Relaxed structures: WTe2

In a sheet of WTe2, every Te atom was replaced by S or Se. Each began in the structure of WTe2, and the atoms and the in-plane lattice relaxed within its symmetry.

A sheet of WTe2, relaxed in LDA:
3
Lattice="3.4712 0 0 -1.7356 3.0061 0 0 0 16.661" pbc="T T F"
Te 1.736 1.002 6.529
W 0 2.004 8.331
Te 1.736 1.002 10.132
